Crystal record: TaVIr2 (P4/mmm)

This crystal was modelled from TaVRu2 (P4/mmm; itself made from VRu by substitution) by replacing Ru by Ir.

Method
Structure relaxed by PBEsol in the program VASP. Relaxed separately: the machine-learned potential PET-OMat-S and PBE (GPAW).

Computing times, on virtual CPUs of a shared server
Method | k-points | One run
PBEsol (VASP) | 13×13×6 | not given
PBE (GPAW) | 13×13×6 | 83 s on 2 CPUs
r2SCAN (GPAW) | 13×13×6 | 3.8 min on 4 CPUs
PET-OMat-S | n/a | under 1 s on 1 CPU
One run is the wall time to compute the 4-atom cell from scratch, at fixed geometry with those k-points, plus any analysis of its bands, orbitals and charges, which differs between methods.

The density of states is a broadened average over interpolated bands, and can be 20% or more from the value at the Fermi level itself. The Fermi velocity is from interpolated bands, which at times puts it 10 to 20% too low.

Structure
The crystal is tetragonal (P4/mmm). Its primitive cell in extended XYZ format, in Å:
4
Lattice="2.8048 0 0 0 2.8048 0 0 0 7.3852" pbc="T T T"
V 1.402 1.402 3.693
Ir 0 0 5.389
Ir 0 0 1.996
Ta 1.402 1.402 0

Stability
At 0 K, PET-OMat-S finds no imaginary vibration in a supercell of 64 atoms.

Properties
Formation energy (eV/atom): PBEsol gives −0.550, PET-OMat-S gives −0.552, PBE gives −0.532
Volume per atom (Å³): PBEsol gives 14.53, PET-OMat-S gives 14.98, PBE gives 14.99
Bulk modulus (GPa): PET-OMat-S gives 261
Density of states at E_F (states/eV per atom): PBEsol gives 0.87, PBE gives 0.91
Mean Fermi velocity (10⁵ m/s): PBEsol gives 4.3, PBE gives 4.2

It has no band gap in PBEsol, and the states at the Fermi level are mainly V d and Ir d.